Relaxed structures: YAl3C3

In YAl3C3, one Al atom in 24 (3-fold site) was replaced by Zn, Ge or Cd. All runs used one cell of 56 atoms, in which the atoms and the lattice relaxed.

YAl3C3 (P63/mmc), relaxed in SG4 (VASP):
{"group": "P6_3/mmc", "cell": {"a": 3.409, "c": 17.149}, "sites": [["Al", "2d", "1/3", "2/3", 0.75], ["Al", "4f", "1/3", "2/3", 0.1334], ["C", "2c", "1/3", "2/3", 0.25], ["C", "4f", "1/3", "2/3", 0.5926], ["Y", "2a", 0, 0, 0]]}

Zn substituting for Al (3-fold site) in YAl3C3 (P63/mmc), 1 in 24, relaxed in r2SCAN (VASP):
{"group": "P-6m2", "cell": {"a": 6.851, "c": 17.262}, "sites": [["Al", "1f", "2/3", "1/3", 0.5], ["Al", "2g", 0, 0, 0.3841], ["Al", "2i", "2/3", "1/3", 0.1159], ["Al", "3j", 0.0015, 0.5007, 0], ["Al", "3k", 0.1667, 0.3335, 0.5], ["Al", "6n", 0.0004, 0.5002, 0.3843], ["Al", "6n", 0.1649, 0.3298, 0.1149], ["C", "1b", 0, 0, 0.5], ["C", "1e", "2/3", "1/3", 0], ["C", "2g", 0, 0, 0.1623], ["C", "2i", "2/3", "1/3", 0.345], ["C", "3j", 0.171, 0.342, 0], ["C", "3k", 0.0001, 0.5001, 0.5], ["C", "6n", 0.1669, 0.3337, 0.3444], ["C", "6n", 0.5002, 0.0004, 0.1573], ["Y", "2h", "1/3", "2/3", 0.2488], ["Y", "6n", 0.333, 0.1665, 0.2498], ["Zn", "1a", 0, 0, 0]]}

Zn substituting for Al (3-fold site) in YAl3C3 (P63/mmc), 1 in 24, relaxed in PBEsol (VASP):
{"group": "P-6m2", "cell": {"a": 6.839, "c": 17.182}, "sites": [["Al", "1f", "2/3", "1/3", 0.5], ["Al", "2g", 0, 0, 0.3831], ["Al", "2i", "2/3", "1/3", 0.1169], ["Al", "3j", 0.0015, 0.5007, 0], ["Al", "3k", 0.1667, 0.3335, 0.5], ["Al", "6n", 0.0004, 0.5002, 0.3832], ["Al", "6n", 0.1647, 0.3293, 0.1159], ["C", "1b", 0, 0, 0.5], ["C", "1e", "2/3", "1/3", 0], ["C", "2g", 0, 0, 0.1638], ["C", "2i", "2/3", "1/3", 0.3439], ["C", "3j", 0.1703, 0.3406, 0], ["C", "3k", 0.0001, 0.5001, 0.5], ["C", "6n", 0.1669, 0.3338, 0.3432], ["C", "6n", 0.5002, 0.0003, 0.1584], ["Y", "2h", "1/3", "2/3", 0.2488], ["Y", "6n", 0.3332, 0.1666, 0.2498], ["Zn", "1a", 0, 0, 0]]}

Zn substituting for Al (3-fold site) in YAl3C3 (P63/mmc), 1 in 24, relaxed in SG4 (VASP):
{"group": "P-6m2", "cell": {"a": 6.828, "c": 17.151}, "sites": [["Al", "1f", "2/3", "1/3", 0.5], ["Al", "2g", 0, 0, 0.3832], ["Al", "2i", "2/3", "1/3", 0.1168], ["Al", "3j", 0.0014, 0.5007, 0], ["Al", "3k", 0.1667, 0.3335, 0.5], ["Al", "6n", 0.0004, 0.5002, 0.3834], ["Al", "6n", 0.1647, 0.3294, 0.1158], ["C", "1b", 0, 0, 0.5], ["C", "1e", "2/3", "1/3", 0], ["C", "2g", 0, 0, 0.1637], ["C", "2i", "2/3", "1/3", 0.3439], ["C", "3j", 0.1704, 0.3408, 0], ["C", "3k", 0.0002, 0.5001, 0.5], ["C", "6n", 0.1669, 0.3338, 0.3432], ["C", "6n", 0.5002, 0.0003, 0.1584], ["Y", "2h", "1/3", "2/3", 0.2488], ["Y", "6n", 0.3332, 0.1666, 0.2498], ["Zn", "1a", 0, 0, 0]]}

Ge substituting for Al (3-fold site) in YAl3C3 (P63/mmc), 1 in 24, relaxed in r2SCAN (VASP):
{"group": "P-6m2", "cell": {"a": 6.832, "c": 17.27}, "sites": [["Al", "1f", "2/3", "1/3", 0.5], ["Al", "2g", 0, 0, 0.3844], ["Al", "2i", "2/3", "1/3", 0.1165], ["Al", "3j", 0.5024, 0.0048, 0], ["Al", "3k", 0.1666, 0.3333, 0.5], ["Al", "6n", 0.1678, 0.3357, 0.1177], ["Al", "6n", 0.5001, 0.0002, 0.3844], ["C", "1b", 0, 0, 0.5], ["C", "1e", "2/3", "1/3", 0], ["C", "2g", 0, 0, 0.1544], ["C", "2i", "2/3", "1/3", 0.3439], ["C", "3j", 0.1656, 0.3312, 0], ["C", "3k", 0.5, 0, 0.5], ["C", "6n", 0.0002, 0.5001, 0.1548], ["C", "6n", 0.1666, 0.3333, 0.3439], ["Ge", "1a", 0, 0, 0], ["Y", "2h", "1/3", "2/3", 0.2517], ["Y", "6n", 0.3338, 0.1669, 0.2509]]}

Ge substituting for Al (3-fold site) in YAl3C3 (P63/mmc), 1 in 24, relaxed in PBEsol (VASP):
{"group": "P-6m2", "cell": {"a": 6.824, "c": 17.192}, "sites": [["Al", "1f", "2/3", "1/3", 0.5], ["Al", "2g", 0, 0, 0.3834], ["Al", "2i", "2/3", "1/3", 0.1174], ["Al", "3j", 0.5022, 0.0044, 0], ["Al", "3k", 0.1666, 0.3333, 0.5], ["Al", "6n", 0.1679, 0.3357, 0.1186], ["Al", "6n", 0.5001, 0.0003, 0.3834], ["C", "1b", 0, 0, 0.5], ["C", "1e", "2/3", "1/3", 0], ["C", "2g", 0, 0, 0.1553], ["C", "2i", "2/3", "1/3", 0.3426], ["C", "3j", 0.1653, 0.3306, 0], ["C", "3k", 0.5, 0.0001, 0.5], ["C", "6n", 0.0001, 0.5, 0.156], ["C", "6n", 0.1666, 0.3332, 0.3427], ["Ge", "1a", 0, 0, 0], ["Y", "2h", "1/3", "2/3", 0.2516], ["Y", "6n", 0.3337, 0.1669, 0.2508]]}

Ge substituting for Al (3-fold site) in YAl3C3 (P63/mmc), 1 in 24, relaxed in SG4 (VASP):
{"group": "P-6m2", "cell": {"a": 6.813, "c": 17.158}, "sites": [["Al", "1f", "2/3", "1/3", 0.5], ["Al", "2g", 0, 0, 0.3835], ["Al", "2i", "2/3", "1/3", 0.1173], ["Al", "3j", 0.5021, 0.0043, 0], ["Al", "3k", 0.1666, 0.3332, 0.5], ["Al", "6n", 0.1679, 0.3357, 0.1184], ["Al", "6n", 0.5001, 0.0003, 0.3835], ["C", "1b", 0, 0, 0.5], ["C", "1e", "2/3", "1/3", 0], ["C", "2g", 0, 0, 0.1551], ["C", "2i", "2/3", "1/3", 0.3426], ["C", "3j", 0.1652, 0.3305, 0], ["C", "3k", 0.5, 0.0001, 0.5], ["C", "6n", 0.0001, 0.5, 0.1559], ["C", "6n", 0.1666, 0.3332, 0.3427], ["Ge", "1a", 0, 0, 0], ["Y", "2h", "1/3", "2/3", 0.2515], ["Y", "6n", 0.3337, 0.1669, 0.2507]]}

Cd substituting for Al (3-fold site) in YAl3C3 (P63/mmc), 1 in 24, relaxed in r2SCAN (VASP):
{"group": "P-6m2", "cell": {"a": 6.885, "c": 17.273}, "sites": [["Al", "1f", "2/3", "1/3", 0.5], ["Al", "2g", 0, 0, 0.3844], ["Al", "2i", "2/3", "1/3", 0.1168], ["Al", "3j", 0.5006, 0.0013, 0], ["Al", "3k", 0.1668, 0.3335, 0.5], ["Al", "6n", 0.1684, 0.3368, 0.1159], ["Al", "6n", 0.5001, 0.0003, 0.3846], ["C", "1b", 0, 0, 0.5], ["C", "1e", "2/3", "1/3", 0], ["C", "2g", 0, 0, 0.1625], ["C", "2i", "2/3", "1/3", 0.3451], ["C", "3j", 0.1805, 0.361, 0], ["C", "3k", 0.0001, 0.5, 0.5], ["C", "6n", 0.1669, 0.3338, 0.3447], ["C", "6n", 0.5004, 0.0007, 0.158], ["Cd", "1a", 0, 0, 0], ["Y", "2h", "1/3", "2/3", 0.251], ["Y", "6n", 0.3324, 0.1662, 0.2502]]}

Cd substituting for Al (3-fold site) in YAl3C3 (P63/mmc), 1 in 24, relaxed in PBEsol (VASP):
{"group": "P-6m2", "cell": {"a": 6.874, "c": 17.176}, "sites": [["Al", "1f", "2/3", "1/3", 0.5], ["Al", "2g", 0, 0, 0.3832], ["Al", "2i", "2/3", "1/3", 0.1177], ["Al", "3j", 0.5005, 0.001, 0], ["Al", "3k", 0.1668, 0.3336, 0.5], ["Al", "6n", 0.1678, 0.3356, 0.1168], ["Al", "6n", 0.5001, 0.0003, 0.3834], ["C", "1b", 0, 0, 0.5], ["C", "1e", "2/3", "1/3", 0], ["C", "2g", 0, 0, 0.1642], ["C", "2i", "2/3", "1/3", 0.3442], ["C", "3j", 0.1798, 0.3595, 0], ["C", "3k", 0.0001, 0.5, 0.5], ["C", "6n", 0.167, 0.334, 0.3435], ["C", "6n", 0.5004, 0.0007, 0.1591], ["Cd", "1a", 0, 0, 0], ["Y", "2h", "1/3", "2/3", 0.2506], ["Y", "6n", 0.3326, 0.1663, 0.25]]}

Cd substituting for Al (3-fold site) in YAl3C3 (P63/mmc), 1 in 24, relaxed in SG4 (VASP):
{"group": "P-6m2", "cell": {"a": 6.864, "c": 17.144}, "sites": [["Al", "1f", "2/3", "1/3", 0.5], ["Al", "2g", 0, 0, 0.3833], ["Al", "2i", "2/3", "1/3", 0.1176], ["Al", "3j", 0.5006, 0.0012, 0], ["Al", "3k", 0.1668, 0.3336, 0.5], ["Al", "6n", 0.1679, 0.3358, 0.1167], ["Al", "6n", 0.5002, 0.0003, 0.3835], ["C", "1b", 0, 0, 0.5], ["C", "1e", "2/3", "1/3", 0], ["C", "2g", 0, 0, 0.1644], ["C", "2i", "2/3", "1/3", 0.3443], ["C", "3j", 0.18, 0.36, 0], ["C", "3k", 0.0001, 0.5, 0.5], ["C", "6n", 0.167, 0.334, 0.3435], ["C", "6n", 0.5004, 0.0008, 0.159], ["Cd", "1a", 0, 0, 0], ["Y", "2h", "1/3", "2/3", 0.2507], ["Y", "6n", 0.3325, 0.1662, 0.25]]}
